Relaxed structures: HgCdSTe

Hydrostatic pressure was applied to HgCdSTe. The atoms and the lattice relaxed at each pressure.

HgCdSTe (R3m), at 0.5 GPa, relaxed in PBEsol (GPAW):
{"group": "R3m", "cell": {"a": 4.344, "c": 21.394}, "sites": [["Cd", "3a", 0, 0, 0.7587], ["Hg", "3a", 0, 0, 0.241], ["S", "3a", 0, 0, 0.1225], ["Te", "3a", 0, 0, 0.6278]]}

HgCdSTe (R3m), at 1 GPa, relaxed in PBEsol (GPAW):
{"group": "R3m", "cell": {"a": 4.329, "c": 21.329}, "sites": [["Cd", "3a", 0, 0, 0.7588], ["Hg", "3a", 0, 0, 0.2409], ["S", "3a", 0, 0, 0.1224], ["Te", "3a", 0, 0, 0.6279]]}

HgCdSTe (R3m), at 2 GPa, relaxed in PBEsol (GPAW):
{"group": "R3m", "cell": {"a": 4.303, "c": 21.208}, "sites": [["Cd", "3a", 0, 0, 0.241], ["Hg", "3a", 0, 0, 0.7593], ["S", "3a", 0, 0, 0.8779], ["Te", "3a", 0, 0, 0.3719]]}
